Relaxed structures: MgLa3Pt2AuIn2

Films of MgLa3Pt2AuIn2 were cut with (010) or (110) faces. Each has the bulk's composition, and bare surfaces. Indices refer to the conventional cell of the ordered crystal (Amm2). On the hexagonal axes of the simpler crystal in which Mg and In aren't told apart, (010) is of the type {10-10} and (110) is of the type {10-12}. The in-plane lattice was held at the bulk's, and all atoms relaxed.

MgLa3Pt2AuIn2 (Amm2), relaxed in PBEsol:
{"group": "Amm2", "cell": {"a": 4.195, "b": 13.226, "c": 7.608}, "sites": [["Au", "2a", 0, 0, 0.5729], ["In", "4e", 0.5, 0.1228, 0.7117], ["La", "2a", 0, 0, 0.0036], ["La", "4d", 0, 0.2111, 0.3801], ["Mg", "2b", 0.5, 0, 0.3405], ["Pt", "4e", 0.5, 0.1654, 0.0905]]}

The (010) surface of MgLa3Pt2AuIn2 (Amm2), 13.2 Å film, relaxed in r2SCAN:
18
Lattice="4.2248 0 0 0 7.7139 0 0 0 25.2001" pbc="T T F"
La 0 1.092 6.625
Pt 2.112 3.047 7.345
In 2.112 6.026 7.298
La 0 3.884 9.239
Au 0 7.179 9.229
Mg 2.112 1.177 9.322
In 2.112 6.084 10.862
Pt 2.112 3.16 11.453
La 0 0.891 12.114
La 0 4.748 13.086
Pt 2.112 7.017 13.747
In 2.112 2.227 14.338
Mg 2.112 5.034 15.879
La 0 0.027 15.961
Au 0 3.322 15.971
In 2.112 2.17 17.902
Pt 2.112 6.904 17.855
La 0 4.949 18.575

The (010) surface of MgLa3Pt2AuIn2 (Amm2), 13.2 Å film, relaxed in PBEsol:
18
Lattice="4.1947 0 0 0 7.6085 0 0 0 25.2001" pbc="T T F"
La 0 1.103 6.696
Pt 2.097 3.021 7.404
In 2.097 5.945 7.368
La 0 3.82 9.295
Au 0 7.054 9.257
Mg 2.097 1.163 9.368
In 2.097 5.996 10.897
Pt 2.097 3.119 11.482
La 0 0.875 12.109
La 0 4.679 13.091
Pt 2.097 6.924 13.718
In 2.097 2.192 14.303
Mg 2.097 4.967 15.832
La 0 0.016 15.905
Au 0 3.25 15.943
In 2.097 2.141 17.832
Pt 2.097 6.825 17.796
La 0 4.907 18.504

The (110) surface of MgLa3Pt2AuIn2 (Amm2), 8.0 Å film, relaxed in r2SCAN:
36
Lattice="14.0517 0 0 0 7.7139 0 0 0 20.6862" pbc="T T F"
La 10.666 0.816 6.663
In 2.103 2.204 6.843
Pt 2.579 7.125 7.174
Mg 0.543 5.258 7.297
La 7.832 3.902 7.445
Au 7.84 7.129 7.37
In 13.282 2.318 7.759
La 4.993 0.804 8.18
Pt 12.706 7.156 8.151
Pt 10.38 3.005 8.535
In 10.14 5.927 8.536
La 3.883 4.815 8.616
Mg 8.349 1.216 9.225
Au 1.288 3.283 9.501
La 1.29 0.033 9.573
Pt 6.211 3.089 9.791
In 6.68 6.069 9.808
La 12.682 4.791 10.191
La 11.605 0.934 10.495
In 3.556 2.212 10.878
Pt 4.025 6.946 10.895
La 8.945 3.89 11.113
Au 8.947 7.14 11.186
Mg 1.887 5.073 11.461
La 6.352 0.958 12.07
In 0.096 2.07 12.15
Pt 13.907 6.862 12.151
Pt 11.581 3.299 12.535
La 5.242 4.661 12.506
In 11.005 6.175 12.927
La 2.403 0.045 13.242
Au 2.395 3.272 13.316
Mg 9.693 1.401 13.389
Pt 7.657 3.268 13.512
In 8.133 6.061 13.844
La 13.621 4.673 14.023

The (110) surface of MgLa3Pt2AuIn2 (Amm2), 8.0 Å film, relaxed in PBEsol:
36
Lattice="13.8755 0 0 0 7.6085 0 0 0 20.6862" pbc="T T F"
La 10.471 0.809 6.699
In 2.077 2.169 6.865
Pt 2.569 7.021 7.185
Mg 0.522 5.179 7.304
Au 7.705 7.017 7.393
La 7.719 3.85 7.481
In 13.069 2.283 7.783
La 4.928 0.792 8.203
Pt 12.516 7.075 8.155
Pt 10.259 2.978 8.566
La 3.85 4.745 8.604
In 9.985 5.861 8.599
Mg 8.231 1.201 9.265
Au 1.264 3.227 9.48
La 1.264 0.024 9.558
Pt 6.121 3.062 9.832
In 6.6 5.982 9.836
La 12.524 4.725 10.184
La 11.459 0.921 10.502
In 3.507 2.177 10.85
Pt 3.987 6.866 10.854
La 8.844 3.828 11.128
Au 8.843 7.032 11.206
Mg 1.876 5.005 11.421
La 6.257 0.94 12.082
In 0.122 2.057 12.087
Pt 13.724 6.782 12.121
Pt 11.467 3.271 12.531
La 5.179 4.596 12.483
In 10.914 6.087 12.903
La 2.388 0.045 13.205
Au 2.402 3.213 13.294
Mg 9.586 1.374 13.382
Pt 7.538 3.217 13.501
In 8.03 5.973 13.821
La 13.512 4.613 13.987
